Relaxed structures: CaYCu2Ge2

Films of CaYCu2Ge2 with (11-20) faces were cut to different thicknesses. Each has the bulk's composition, and bare surfaces. The in-plane lattice was held at the bulk's, and all atoms relaxed.

The (11-20) surface of CaYCu2Ge2 (P-3m1), 4.2 Å film, relaxed in r2SCAN:
12
Lattice="7.9917 0 0 0 7.1889 0 0 0 15.0977" pbc="T T F"
Y 3.996 3.594 6.141
Cu 3.139 0.879 6.54
Cu 4.853 6.31 6.54
Ge 5.76 1.376 6.726
Ge 2.232 5.813 6.726
Ca 0 3.594 7.016
Ca 0 0 8.082
Ge 2.232 2.218 8.371
Ge 5.76 4.97 8.371
Cu 4.853 2.715 8.558
Cu 3.139 4.474 8.558
Y 3.996 0 8.957

The (11-20) surface of CaYCu2Ge2 (P-3m1), 4.2 Å film, relaxed in PBEsol:
12
Lattice="7.4897 0 0 0 7.2669 0 0 0 15.0977" pbc="T T F"
Y 3.745 3.633 6.089
Cu 2.894 0.931 6.557
Cu 4.596 6.336 6.557
Ge 5.38 1.352 6.662
Ge 2.11 5.915 6.662
Ca 0 3.633 6.963
Ca 0 0 8.134
Ge 2.11 2.281 8.435
Ge 5.38 4.986 8.435
Cu 4.596 2.703 8.541
Cu 2.894 4.564 8.541
Y 3.745 0 9.008

The (11-20) surface of CaYCu2Ge2 (P-3m1), 6.3 Å film, relaxed in r2SCAN:
18
Lattice="7.9917 0 0 0 7.1889 0 0 0 17.1954" pbc="T T F"
Ge 5.776 1.329 6.395
Ge 2.216 5.86 6.395
Ca 0 3.594 6.572
Cu 2.135 0.989 6.7
Y 3.996 3.594 6.706
Cu 5.857 6.2 6.7
Ca 0 0 8.598
Y 3.996 0 8.598
Cu 5.925 2.306 8.598
Ge 1.982 2.476 8.598
Ge 6.01 4.713 8.598
Cu 2.067 4.883 8.598
Cu 2.135 0.989 10.495
Y 3.996 3.594 10.489
Cu 5.857 6.2 10.495
Ca 0 3.594 10.623
Ge 5.776 1.329 10.8
Ge 2.216 5.86 10.8

The (11-20) surface of CaYCu2Ge2 (P-3m1), 6.3 Å film, relaxed in PBEsol:
18
Lattice="7.4897 0 0 0 7.2669 0 0 0 17.1954" pbc="T T F"
Ge 5.255 1.28 6.354
Ca 0 3.633 6.411
Ge 2.235 5.987 6.354
Cu 2.243 1.077 6.619
Cu 5.247 6.19 6.619
Y 3.745 3.633 6.761
Ca 0 0 8.598
Y 3.745 0 8.598
Cu 5.662 2.348 8.598
Ge 1.703 2.482 8.598
Ge 5.787 4.784 8.598
Cu 1.827 4.919 8.598
Y 3.745 3.633 10.434
Cu 2.243 1.077 10.576
Cu 5.247 6.19 10.576
Ge 5.255 1.28 10.841
Ca 0 3.633 10.784
Ge 2.235 5.987 10.841

The (11-20) surface of CaYCu2Ge2 (P-3m1), 8.4 Å film, relaxed in r2SCAN:
24
Lattice="7.9917 0 0 0 7.1889 0 0 0 19.2931" pbc="T T F"
Ge 5.671 1.34 6.508
Ge 2.32 5.849 6.508
Cu 3.075 0.9 6.557
Ca 0 3.594 6.577
Cu 4.917 6.289 6.557
Y 3.996 3.594 6.697
Ca 0 0 8.334
Ge 1.988 2.304 8.452
Ge 6.004 4.885 8.452
Cu 6.018 2.405 8.669
Cu 1.974 4.784 8.669
Y 3.996 0 8.94
Y 3.996 3.594 10.353
Cu 1.974 1.189 10.624
Cu 6.018 5.999 10.624
Ge 6.004 1.291 10.842
Ge 1.988 5.898 10.842
Ca 0 3.594 10.959
Y 3.996 0 12.596
Ca 0 0 12.716
Cu 4.917 2.694 12.737
Cu 3.075 4.495 12.737
Ge 2.32 2.255 12.785
Ge 5.671 4.934 12.785

The (11-20) surface of CaYCu2Ge2 (P-3m1), 8.4 Å film, relaxed in PBEsol:
24
Lattice="7.4897 0 0 0 7.2669 0 0 0 19.2931" pbc="T T F"
Ca 0 3.633 6.411
Ge 5.295 1.341 6.507
Ge 2.195 5.926 6.507
Cu 2.781 0.947 6.601
Cu 4.709 6.32 6.601
Y 3.745 3.633 6.789
Ca 0 0 8.202
Ge 1.75 2.35 8.491
Ge 5.74 4.917 8.491
Cu 5.817 2.455 8.652
Cu 1.672 4.812 8.652
Y 3.745 0 8.957
Y 3.745 3.633 10.336
Cu 1.672 1.178 10.641
Cu 5.817 6.089 10.641
Ge 5.74 1.283 10.802
Ge 1.75 5.983 10.802
Ca 0 3.633 11.091
Y 3.745 0 12.504
Cu 4.709 2.687 12.692
Cu 2.781 4.58 12.692
Ge 2.195 2.292 12.787
Ge 5.295 4.975 12.787
Ca 0 0 12.882
